Relaxed structures: Ni2PtCu4Al3

Hydrostatic pressure was applied to Ni2PtCu4Al3. The atoms and the lattice relaxed at each pressure.

Ni2PtCu4Al3 (P3m1), relaxed in SG4 (VASP):
{"group": "P3m1", "cell": {"a": 4.011, "c": 9.857}, "sites": [["Al", "1a", 0, 0, 0.3047], ["Al", "1b", "1/3", "2/3", 0.6899], ["Al", "1c", "2/3", "1/3", 0.1515], ["Cu", "1a", 0, 0, 0.0586], ["Cu", "1a", 0, 0, 0.5428], ["Cu", "1c", "2/3", "1/3", 0.4122], ["Cu", "1c", "2/3", "1/3", 0.9086], ["Ni", "1b", "1/3", "2/3", 0.975], ["Ni", "1c", "2/3", "1/3", 0.6571], ["Pt", "1a", 0, 0, 0.7997]]}

Ni2PtCu4Al3 (P3m1), at 4 GPa, relaxed in r2SCAN (VASP):
{"group": "P3m1", "cell": {"a": 3.985, "c": 9.792}, "sites": [["Al", "1a", 0, 0, 0.3045], ["Al", "1b", "1/3", "2/3", 0.6899], ["Al", "1c", "2/3", "1/3", 0.152], ["Cu", "1a", 0, 0, 0.0608], ["Cu", "1a", 0, 0, 0.5413], ["Cu", "1c", "2/3", "1/3", 0.4099], ["Cu", "1c", "2/3", "1/3", 0.9092], ["Ni", "1b", "1/3", "2/3", 0.9786], ["Ni", "1c", "2/3", "1/3", 0.6543], ["Pt", "1a", 0, 0, 0.7996]]}

Ni2PtCu4Al3 (P3m1), at 4 GPa, relaxed in PBEsol (VASP):
{"group": "P3m1", "cell": {"a": 3.973, "c": 9.767}, "sites": [["Al", "1a", 0, 0, 0.3051], ["Al", "1b", "1/3", "2/3", 0.6862], ["Al", "1c", "2/3", "1/3", 0.1523], ["Cu", "1a", 0, 0, 0.06], ["Cu", "1a", 0, 0, 0.5421], ["Cu", "1c", "2/3", "1/3", 0.4116], ["Cu", "1c", "2/3", "1/3", 0.9093], ["Ni", "1b", "1/3", "2/3", 0.9773], ["Ni", "1c", "2/3", "1/3", 0.6561], ["Pt", "1a", 0, 0, 0.8]]}

Ni2PtCu4Al3 (P3m1), at 4 GPa, relaxed in SG4 (VASP):
{"group": "P3m1", "cell": {"a": 3.973, "c": 9.774}, "sites": [["Al", "1a", 0, 0, 0.3048], ["Al", "1b", "1/3", "2/3", 0.6852], ["Al", "1c", "2/3", "1/3", 0.1527], ["Cu", "1a", 0, 0, 0.0595], ["Cu", "1a", 0, 0, 0.5422], ["Cu", "1c", "2/3", "1/3", 0.4124], ["Cu", "1c", "2/3", "1/3", 0.9094], ["Ni", "1b", "1/3", "2/3", 0.9768], ["Ni", "1c", "2/3", "1/3", 0.6572], ["Pt", "1a", 0, 0, 0.8]]}

Ni2PtCu4Al3 (P3m1), at 8 GPa, relaxed in r2SCAN (VASP):
{"group": "P3m1", "cell": {"a": 3.95, "c": 9.719}, "sites": [["Al", "1a", 0, 0, 0.3046], ["Al", "1b", "1/3", "2/3", 0.6856], ["Al", "1c", "2/3", "1/3", 0.153], ["Cu", "1a", 0, 0, 0.0614], ["Cu", "1a", 0, 0, 0.5408], ["Cu", "1c", "2/3", "1/3", 0.4102], ["Cu", "1c", "2/3", "1/3", 0.9098], ["Ni", "1b", "1/3", "2/3", 0.9802], ["Ni", "1c", "2/3", "1/3", 0.6546], ["Pt", "1a", 0, 0, 0.7998]]}

Ni2PtCu4Al3 (P3m1), at 8 GPa, relaxed in PBEsol (VASP):
{"group": "P3m1", "cell": {"a": 3.939, "c": 9.696}, "sites": [["Al", "1a", 0, 0, 0.3051], ["Al", "1b", "1/3", "2/3", 0.6819], ["Al", "1c", "2/3", "1/3", 0.1534], ["Cu", "1a", 0, 0, 0.0608], ["Cu", "1a", 0, 0, 0.5415], ["Cu", "1c", "2/3", "1/3", 0.4118], ["Cu", "1c", "2/3", "1/3", 0.9099], ["Ni", "1b", "1/3", "2/3", 0.979], ["Ni", "1c", "2/3", "1/3", 0.6564], ["Pt", "1a", 0, 0, 0.8002]]}

Ni2PtCu4Al3 (P3m1), at 8 GPa, relaxed in SG4 (VASP):
{"group": "P3m1", "cell": {"a": 3.939, "c": 9.7}, "sites": [["Al", "1a", 0, 0, 0.3048], ["Al", "1b", "1/3", "2/3", 0.6806], ["Al", "1c", "2/3", "1/3", 0.1537], ["Cu", "1a", 0, 0, 0.0602], ["Cu", "1a", 0, 0, 0.5416], ["Cu", "1c", "2/3", "1/3", 0.4126], ["Cu", "1c", "2/3", "1/3", 0.9101], ["Ni", "1b", "1/3", "2/3", 0.9786], ["Ni", "1c", "2/3", "1/3", 0.6576], ["Pt", "1a", 0, 0, 0.8002]]}

Ni2PtCu4Al3 (P3m1), at 16 GPa, relaxed in r2SCAN (VASP):
{"group": "P3m1", "cell": {"a": 3.891, "c": 9.595}, "sites": [["Al", "1a", 0, 0, 0.3047], ["Al", "1b", "1/3", "2/3", 0.6772], ["Al", "1c", "2/3", "1/3", 0.1547], ["Cu", "1a", 0, 0, 0.0625], ["Cu", "1a", 0, 0, 0.5399], ["Cu", "1c", "2/3", "1/3", 0.4109], ["Cu", "1c", "2/3", "1/3", 0.911], ["Ni", "1b", "1/3", "2/3", 0.9836], ["Ni", "1c", "2/3", "1/3", 0.6555], ["Pt", "1a", 0, 0, 0.8002]]}

Ni2PtCu4Al3 (P3m1), at 16 GPa, relaxed in PBEsol (VASP):
{"group": "P3m1", "cell": {"a": 3.881, "c": 9.571}, "sites": [["Al", "1a", 0, 0, 0.3051], ["Al", "1b", "1/3", "2/3", 0.6728], ["Al", "1c", "2/3", "1/3", 0.1552], ["Cu", "1a", 0, 0, 0.0619], ["Cu", "1a", 0, 0, 0.5406], ["Cu", "1c", "2/3", "1/3", 0.4125], ["Cu", "1c", "2/3", "1/3", 0.9112], ["Ni", "1b", "1/3", "2/3", 0.9823], ["Ni", "1c", "2/3", "1/3", 0.6577], ["Pt", "1a", 0, 0, 0.8006]]}

Ni2PtCu4Al3 (P3m1), at 16 GPa, relaxed in SG4 (VASP):
{"group": "P3m1", "cell": {"a": 3.881, "c": 9.575}, "sites": [["Al", "1a", 0, 0, 0.3048], ["Al", "1b", "1/3", "2/3", 0.6716], ["Al", "1c", "2/3", "1/3", 0.1556], ["Cu", "1a", 0, 0, 0.0614], ["Cu", "1a", 0, 0, 0.5406], ["Cu", "1c", "2/3", "1/3", 0.4133], ["Cu", "1c", "2/3", "1/3", 0.9114], ["Ni", "1b", "1/3", "2/3", 0.9818], ["Ni", "1c", "2/3", "1/3", 0.6588], ["Pt", "1a", 0, 0, 0.8005]]}
